Relaxed structures: Zr2NiS4

Films of Zr2NiS4 with (010) faces were cut to different thicknesses. Each has the bulk's composition, and bare surfaces. Indices refer to the conventional cell of the ordered crystal (Cm). The in-plane lattice was held at the bulk's, and all atoms relaxed.

Zr2NiS4 (Cm), relaxed in HSE06:
{"group": "Cm", "cell": {"a": 13.241, "b": 3.679, "c": 6.294, "beta": 118.33}, "sites": [["Ni", "2a", 0.0018, 0, 0.9999], ["S", "2a", 0.046, 0.5, 0.8746], ["S", "2a", 0.0501, 0, 0.3903], ["S", "2a", 0.3006, 0, 0.3031], ["S", "2a", 0.302, 0.5, 0.805], ["Zr", "2a", 0.1702, 0.5, 0.3314], ["Zr", "2a", 0.1773, 0, 0.8522]]}

Zr2NiS4 (Cm), relaxed in r2SCAN+rVV10:
{"group": "Cm", "cell": {"a": 13.153, "b": 3.674, "c": 6.287, "beta": 118.53}, "sites": [["Ni", "2a", 0.5, 0.5, 0.0002], ["S", "2a", 0.0433, 0.5, 0.2141], ["S", "2a", 0.0481, 0, 0.7084], ["S", "2a", 0.3035, 0.5, 0.7998], ["S", "2a", 0.3038, 0, 0.302], ["Zr", "2a", 0.1727, 0.5, 0.0112], ["Zr", "2a", 0.1768, 0, 0.5039]]}

The (010) surface of Zr2NiS4 (Cm), 3.6 Å film, relaxed in HSE06:
14
Lattice="11.6547 0.0203 0 -0.0048 6.2938 0 0 0 14.8178" pbc="T T F"
S 8.798 2.49 5.292
S 6.243 5.346 6.129
S 1.289 5.733 6.261
Zr 7.529 1.051 6.74
Zr 8.202 4.144 6.961
S 3.577 2.975 7.092
Ni 5.696 3.56 7.247
Ni 11.525 0.423 7.571
S 9.402 6.133 7.726
Zr 2.377 0.987 7.856
Zr 1.7 4.188 8.078
S 7.119 2.596 8.557
S 0.418 2.189 8.688
S 2.968 5.627 9.526

The (010) surface of Zr2NiS4 (Cm), 3.6 Å film, relaxed in PBEsol:
14
Lattice="11.5125 -0.0001 0 -0.0156 6.2108 0 0 0 14.8178" pbc="T T F"
S 8.79 2.448 5.522
S 1.23 5.69 6.071
S 6.187 5.181 6.237
Zr 7.352 1.077 6.87
S 3.496 3.023 6.878
Zr 8.142 4.102 7.177
Ni 5.587 3.375 7.323
Ni 11.351 0.269 7.495
Zr 2.394 0.996 7.641
Zr 1.588 4.183 7.948
S 9.244 6.128 7.94
S 0.438 2.075 8.581
S 6.995 2.584 8.747
S 3.026 5.553 9.296

The (010) surface of Zr2NiS4 (Cm), 3.6 Å film, relaxed in r2SCAN:
14
Lattice="11.6353 0.016 0 -0.0071 6.3148 0 0 0 14.8178" pbc="T T F"
S 8.873 2.505 5.501
S 1.215 5.769 6.109
S 6.252 5.336 6.248
Zr 7.499 1.073 6.881
S 3.562 3.008 6.89
Zr 8.201 4.164 7.152
Ni 5.654 3.514 7.315
Ni 11.475 0.364 7.503
Zr 2.387 0.999 7.666
Zr 1.678 4.222 7.937
S 9.376 6.173 7.928
S 0.437 2.171 8.57
S 7.036 2.62 8.709
S 3.052 5.655 9.317

The (010) surface of Zr2NiS4 (Cm), 3.6 Å film, relaxed in r2SCAN+rVV10:
14
Lattice="11.5565 0.0123 0 -0.009 6.2874 0 0 0 14.8178" pbc="T T F"
S 8.907 2.498 5.655
S 1.132 5.744 6.04
S 6.238 5.298 6.273
S 3.514 3.013 6.735
Zr 7.44 1.078 6.951
Ni 5.588 3.466 7.312
Zr 8.148 4.15 7.275
Ni 11.371 0.329 7.505
Zr 2.375 1 7.543
Zr 1.657 4.215 7.867
S 9.287 6.162 8.083
S 0.464 2.148 8.545
S 6.915 2.606 8.778
S 3.124 5.636 9.163

The (010) surface of Zr2NiS4 (Cm), 5.5 Å film, relaxed in HSE06:
21
Lattice="11.6547 0.0203 0 -0.0048 6.2938 0 0 0 16.6357" pbc="T T F"
S 9.193 2.872 6.34
S 6.604 5.201 6.32
S 3.45 3.103 6.385
S 0.784 5.379 6.396
Zr 7.791 0.998 6.686
Zr 2.008 1.163 6.714
Ni 5.618 3.371 6.89
Ni 0.068 0.089 8.318
S 3.597 0.145 8.318
S 6.254 1.972 8.318
S 0.518 2.274 8.318
Zr 7.906 4.046 8.318
Zr 2.098 4.357 8.318
S 9.363 6.217 8.318
Ni 5.618 3.371 9.746
Zr 7.791 0.998 9.949
Zr 2.008 1.163 9.922
S 0.784 5.379 10.239
S 9.193 2.872 10.295
S 3.45 3.103 10.251
S 6.604 5.201 10.315

The (010) surface of Zr2NiS4 (Cm), 5.5 Å film, relaxed in PBEsol:
21
Lattice="11.5125 -0.0001 0 -0.0156 6.2108 0 0 0 16.6357" pbc="T T F"
S 6.5 5.132 6.333
S 9.156 2.881 6.408
S 3.434 3.026 6.381
S 0.722 5.239 6.428
Zr 7.709 1.01 6.685
Zr 1.954 1.121 6.712
Ni 5.516 3.35 6.911
Ni 0.009 0.036 8.318
S 3.56 0.142 8.318
S 6.153 1.929 8.318
S 0.46 2.202 8.318
Zr 7.843 4.022 8.318
Zr 2.093 4.251 8.318
S 9.259 6.166 8.318
Ni 5.516 3.35 9.725
Zr 1.954 1.121 9.924
Zr 7.709 1.01 9.95
S 9.156 2.881 10.228
S 0.722 5.239 10.207
S 3.434 3.026 10.254
S 6.5 5.132 10.303

The (010) surface of Zr2NiS4 (Cm), 5.5 Å film, relaxed in r2SCAN:
21
Lattice="11.6353 0.016 0 -0.0071 6.3148 0 0 0 16.6357" pbc="T T F"
S 6.571 5.227 6.326
S 9.203 2.903 6.355
S 3.464 3.09 6.372
S 0.753 5.374 6.41
Zr 7.784 1.012 6.679
Zr 2.009 1.141 6.702
Ni 5.578 3.424 6.907
Ni 0.037 0.074 8.318
S 3.595 0.117 8.318
S 6.252 2.007 8.318
S 0.511 2.244 8.318
Zr 7.929 4.077 8.318
Zr 2.102 4.329 8.318
S 9.358 6.253 8.318
Ni 5.578 3.424 9.729
Zr 2.009 1.141 9.933
Zr 7.784 1.012 9.957
S 0.753 5.374 10.226
S 9.203 2.903 10.28
S 3.464 3.09 10.263
S 6.571 5.227 10.31

The (010) surface of Zr2NiS4 (Cm), 5.5 Å film, relaxed in r2SCAN+rVV10:
21
Lattice="11.5565 0.0123 0 -0.009 6.2874 0 0 0 16.6357" pbc="T T F"
S 6.52 5.209 6.324
S 9.171 2.903 6.369
S 3.436 3.075 6.363
S 0.729 5.333 6.41
Zr 7.734 1.02 6.673
Zr 1.989 1.126 6.703
Ni 5.541 3.405 6.907
Ni 0.029 0.062 8.318
S 3.582 0.111 8.318
S 6.202 1.991 8.318
S 0.494 2.229 8.318
Zr 7.879 4.068 8.318
Zr 2.085 4.301 8.318
S 9.294 6.235 8.318
Ni 5.541 3.405 9.729
Zr 1.989 1.126 9.933
Zr 7.734 1.02 9.962
S 0.729 5.333 10.226
S 9.171 2.903 10.267
S 3.436 3.075 10.273
S 6.52 5.209 10.312

The (010) surface of Zr2NiS4 (Cm), 7.3 Å film, relaxed in HSE06:
28
Lattice="11.6547 0.0203 0 -0.0048 6.2938 0 0 0 18.4535" pbc="T T F"
S 9.118 2.908 6.18
S 6.457 5.309 6.293
S 0.836 5.427 6.329
S 3.412 3.114 6.351
Zr 7.767 1.014 6.743
Zr 2.193 1.073 6.925
Ni 5.545 3.457 6.902
Zr 7.898 4.124 7.981
Zr 2.015 4.263 8.204
Ni 0.038 6.272 8.233
S 6.306 2.087 8.345
S 9.353 6.291 8.27
S 0.64 2.121 8.44
S 3.604 6.259 8.507
S 9.434 3.122 9.946
S 6.465 5.278 10.013
S 0.476 5.224 10.108
Zr 7.844 1.126 10.25
S 3.528 3.134 10.183
Ni 5.868 3.135 10.221
Zr 2.073 0.966 10.472
Zr 8.018 4.23 11.529
Ni 11.375 0.32 11.552
Zr 1.937 4.15 11.711
S 6.666 2.29 12.124
S 9.237 6.271 12.102
S 0.632 2.152 12.161
S 3.288 6.045 12.273

The (010) surface of Zr2NiS4 (Cm), 7.3 Å film, relaxed in PBEsol:
28
Lattice="11.5125 -0.0001 0 -0.0156 6.2108 0 0 0 18.4535" pbc="T T F"
S 9.107 2.893 6.337
S 3.39 3.089 6.334
S 6.353 5.206 6.353
S 0.761 5.322 6.351
Zr 7.671 1.019 6.771
Zr 2.154 1.048 6.888
Ni 5.479 3.347 6.899
Zr 7.793 4.073 8.077
Zr 2.002 4.173 8.215
Ni -0.008 6.204 8.249
S 9.265 0.002 8.309
S 6.182 2.021 8.38
S 0.576 2.098 8.396
S 3.583 6.19 8.462
S 9.347 3.085 9.992
S 3.501 3.108 10.144
S 0.418 5.126 10.073
S 6.324 5.204 10.057
Zr 7.766 1.068 10.238
Ni 5.756 3.098 10.205
Zr 2.045 0.967 10.377
Ni 11.243 0.241 11.555
Zr 7.902 4.153 11.566
Zr 1.907 4.124 11.683
S 0.604 2.101 12.1
S 6.525 2.216 12.103
S 3.343 5.999 12.116
S 9.139 6.194 12.12

The (010) surface of Zr2NiS4 (Cm), 7.3 Å film, relaxed in r2SCAN:
28
Lattice="11.6353 0.016 0 -0.0071 6.3148 0 0 0 18.4535" pbc="T T F"
S 9.148 2.921 6.221
S 3.431 3.118 6.334
S 6.432 5.313 6.304
S 0.794 5.433 6.335
Zr 7.74 1.032 6.742
Zr 2.186 1.066 6.888
Ni 5.54 3.455 6.895
Zr 7.903 4.144 7.998
Zr 2.021 4.25 8.194
Ni 0.007 6.31 8.233
S 9.342 6.318 8.273
S 0.623 2.123 8.408
S 6.285 2.107 8.361
S 3.601 6.282 8.477
S 9.422 3.132 9.976
S 6.437 5.288 10.045
S 0.464 5.256 10.092
S 3.528 3.152 10.18
Ni 5.828 3.161 10.22
Zr 7.843 1.101 10.26
Zr 2.089 0.978 10.455
Ni 11.362 0.305 11.558
Zr 8 4.231 11.566
Zr 1.919 4.181 11.711
S 0.618 2.148 12.149
S 6.616 2.284 12.119
S 9.245 6.283 12.119
S 3.327 6.07 12.232

The (010) surface of Zr2NiS4 (Cm), 7.3 Å film, relaxed in r2SCAN+rVV10:
28
Lattice="11.5565 0.0123 0 -0.009 6.2874 0 0 0 18.4535" pbc="T T F"
S 9.127 2.916 6.27
S 3.404 3.111 6.312
S 6.385 5.286 6.316
S 0.766 5.403 6.324
Zr 7.693 1.035 6.748
Zr 2.165 1.059 6.87
Ni 5.507 3.421 6.898
Zr 7.846 4.128 8.029
Zr 2.004 4.231 8.187
Ni 0 6.279 8.231
S 9.276 6.294 8.297
S 0.602 2.115 8.395
S 6.231 2.083 8.374
S 3.588 6.256 8.456
S 9.371 3.119 9.997
S 0.448 5.221 10.08
S 6.375 5.265 10.058
S 3.502 3.144 10.157
Ni 5.783 3.141 10.223
Zr 7.787 1.093 10.267
Zr 2.072 0.978 10.425
Ni 11.29 0.284 11.556
Zr 7.939 4.208 11.584
Zr 1.91 4.173 11.705
S 0.611 2.136 12.138
S 6.549 2.266 12.13
S 9.178 6.261 12.141
S 3.344 6.054 12.183

The (010) surface of Zr2NiS4 (Cm), 9.1 Å film, relaxed in HSE06:
35
Lattice="11.6547 0.0203 0 -0.0048 6.2938 0 0 0 20.2713" pbc="T T F"
S 9.141 2.898 6.267
S 6.521 5.26 6.344
S 0.812 5.433 6.305
S 3.425 3.145 6.353
Zr 7.822 0.979 6.737
Zr 2.123 1.115 6.797
Ni 5.569 3.411 6.925
Zr 7.889 4.078 8.174
Zr 2.055 4.301 8.217
Ni 0.06 0.044 8.251
S 6.3 2.009 8.32
S 0.538 2.22 8.299
S 9.383 6.238 8.312
S 3.586 0.066 8.4
Zr 1.918 1.082 10.136
Zr 7.859 1.069 10.136
Ni 5.796 3.08 10.136
S 9.333 3.087 10.136
S 3.484 3.244 10.136
S 6.517 5.184 10.136
S 0.539 5.258 10.136
S 3.586 0.066 11.871
Ni 0.06 0.044 12.02
S 6.3 2.009 11.952
S 0.538 2.22 11.973
S 9.383 6.238 11.959
Zr 7.889 4.078 12.097
Zr 2.055 4.301 12.054
Ni 5.569 3.411 13.346
Zr 7.822 0.979 13.534
Zr 2.123 1.115 13.474
S 3.425 3.145 13.918
S 6.521 5.26 13.927
S 9.141 2.898 14.005
S 0.812 5.433 13.966

The (010) surface of Zr2NiS4 (Cm), 9.1 Å film, relaxed in PBEsol:
35
Lattice="11.5125 -0.0001 0 -0.0156 6.2108 0 0 0 20.2713" pbc="T T F"
S 9.117 2.882 6.376
S 3.402 3.119 6.379
S 6.42 5.167 6.368
S 0.745 5.33 6.351
Zr 7.727 0.981 6.754
Zr 2.091 1.092 6.817
Ni 5.51 3.322 6.902
Zr 7.798 4.026 8.217
Ni 0.02 0.033 8.273
S 6.179 1.955 8.338
S 0.485 2.179 8.316
Zr 2.013 4.216 8.256
S 9.276 6.155 8.335
S 3.571 0.059 8.412
Zr 7.778 1.022 10.136
Zr 1.913 1.068 10.136
Ni 5.718 3.06 10.136
S 9.257 3.057 10.136
S 3.474 3.2 10.136
S 6.364 5.131 10.136
S 0.472 5.172 10.136
S 3.571 0.059 11.859
S 6.179 1.955 11.933
S 9.276 6.155 11.936
Ni 0.02 0.033 11.998
S 0.485 2.179 11.955
Zr 2.013 4.216 12.015
Zr 7.798 4.026 12.054
Ni 5.51 3.322 13.369
Zr 7.727 0.981 13.517
Zr 2.091 1.092 13.455
S 9.117 2.882 13.895
S 3.402 3.119 13.892
S 6.42 5.167 13.904
S 0.745 5.33 13.92

The (010) surface of Zr2NiS4 (Cm), 9.1 Å film, relaxed in r2SCAN:
35
Lattice="11.6353 0.016 0 -0.0071 6.3148 0 0 0 20.2713" pbc="T T F"
S 9.162 2.913 6.281
S 3.439 3.148 6.344
S 6.493 5.272 6.335
S 0.768 5.442 6.314
Zr 7.797 0.996 6.723
Zr 2.117 1.108 6.775
Ni 5.563 3.421 6.902
Zr 7.898 4.1 8.167
Zr 2.044 4.291 8.213
Ni 0.038 0.043 8.253
S 6.278 2.035 8.32
S 0.529 2.208 8.295
S 9.372 6.266 8.302
S 3.588 0.051 8.377
Zr 1.944 1.082 10.136
Zr 7.857 1.054 10.136
Ni 5.775 3.121 10.136
S 9.326 3.102 10.136
S 3.491 3.252 10.136
S 6.489 5.205 10.136
S 0.519 5.283 10.136
S 3.588 0.051 11.894
Ni 0.038 0.043 12.018
S 6.278 2.035 11.951
S 0.529 2.208 11.976
S 9.372 6.266 11.969
Zr 7.898 4.1 12.105
Zr 2.044 4.291 12.059
Ni 5.563 3.421 13.37
Zr 7.797 0.996 13.548
Zr 2.117 1.108 13.496
S 3.439 3.148 13.927
S 6.493 5.272 13.937
S 9.162 2.913 13.99
S 0.768 5.442 13.957

The (010) surface of Zr2NiS4 (Cm), 9.1 Å film, relaxed in r2SCAN+rVV10:
35
Lattice="11.5565 0.0123 0 -0.009 6.2874 0 0 0 20.2713" pbc="T T F"
S 9.134 2.91 6.309
S 3.409 3.141 6.334
S 6.442 5.25 6.337
S 0.745 5.411 6.318
Zr 7.748 1 6.721
Zr 2.103 1.097 6.78
Ni 5.526 3.396 6.901
Zr 7.843 4.086 8.179
Zr 2.025 4.269 8.219
Ni 0.033 0.037 8.261
S 6.225 2.016 8.324
S 0.512 2.197 8.301
S 9.308 6.242 8.31
S 3.58 0.047 8.381
Zr 7.805 1.05 10.136
Zr 1.934 1.073 10.136
Ni 5.736 3.104 10.136
S 9.281 3.094 10.136
S 3.47 3.234 10.136
S 0.501 5.246 10.136
S 6.424 5.187 10.136
S 3.58 0.047 11.89
S 6.225 2.016 11.948
Ni 0.033 0.037 12.01
S 0.512 2.197 11.97
S 9.308 6.242 11.962
Zr 7.843 4.086 12.093
Zr 2.025 4.269 12.053
Ni 5.526 3.396 13.37
Zr 2.103 1.097 13.492
Zr 7.748 1 13.55
S 3.409 3.141 13.937
S 6.442 5.25 13.934
S 9.134 2.91 13.962
S 0.745 5.411 13.954
